Ti4GaPb (P-6m2)

Ti4GaPb was built from Ti4GaSn (P-6m2) by replacing Sn by Pb.

Method
Our DFT code relaxed the cell in r2SCAN, with our DFT code's soft PAW datasets, plane waves to 500 eV, Gaussian smearing of 0.1 eV. A copy was also relaxed with the hybrid HSE06 (our DFT code), PBEsol (our DFT code) and the machine-learned potential PET-MAD-S 1.6.

Computing times, on virtual CPUs of a shared Intel Xeon server
Method | k-points | One run
r2SCAN (our DFT code) | 9×9×7 | 82 s on 1 CPU
PBEsol (our DFT code) | 9×9×7 | 42 s on 1 CPU
LAK (VASP) | 9×9×7 | not given
HLE17 (VASP) | 9×9×7 | not given
HSE03 (our DFT code) | 7×7×6 | 87 s on 4 CPUs
HSE06 (our DFT code) | 7×7×6 | 1.7 min on 4 CPUs
PET-MAD-S 1.6 | n/a | under 1 s on 1 CPU
One run is the wall time to compute the 6-atom cell from scratch, at fixed geometry with those k-points, plus any analysis of its bands, orbitals and charges, which differs between methods.

HSE06 tends to make a metal's bands too wide and its moments too large, so a GGA is often nearer to measurement. The density of states is a broadened average over interpolated bands, and can be 20% or more from the value at the Fermi level itself. A review of the runs doubts the density of states from HSE06 (our DFT code) and HSE03 (our DFT code), as the k-mesh, or the interpolation on it, may be too coarse.

Structure
The crystal is hexagonal (P-6m2). Its primitive cell in POSCAR format:
Ti4GaPb
1.0
0 -4.0364 2.3304
0 4.0364 2.3304
-5.5894 0 0
Ti Ga Pb
4 1 1
Direct
0 0 0
0.3333 0.6667 0.5
0.6667 0.3333 0.2587
0.6667 0.3333 0.7413
0 0 0.5
0.3333 0.6667 0

Stability
At 0 K, r2SCAN finds no imaginary vibration at the zone centre.

Properties
Property | r2SCAN | HSE06 | PBEsol | PET-MAD-S 1.6
Formation energy (eV/atom) | −0.257 | −0.238 | −0.238 | −0.255
Volume per atom (Å³) | 17.53 | 17.39 | 17.10 | 17.63
Bulk modulus (GPa) | n/a | 126 | 123 | 108
Density of states at E_F (states/eV per atom) | 0.93 | 0.60 | 1.04 | n/a
Shear modulus (GPa) | n/a | 64 | 59 | 51
Debye temperature from elasticity (K) | n/a | 376 | 361 | 335
Highest phonon at Γ (cm⁻¹) | 300 | 307 | 303 | 288

It has no band gap in r2SCAN, and the states at the Fermi level are mainly Ti d. It has none in HSE03 or HSE06 either.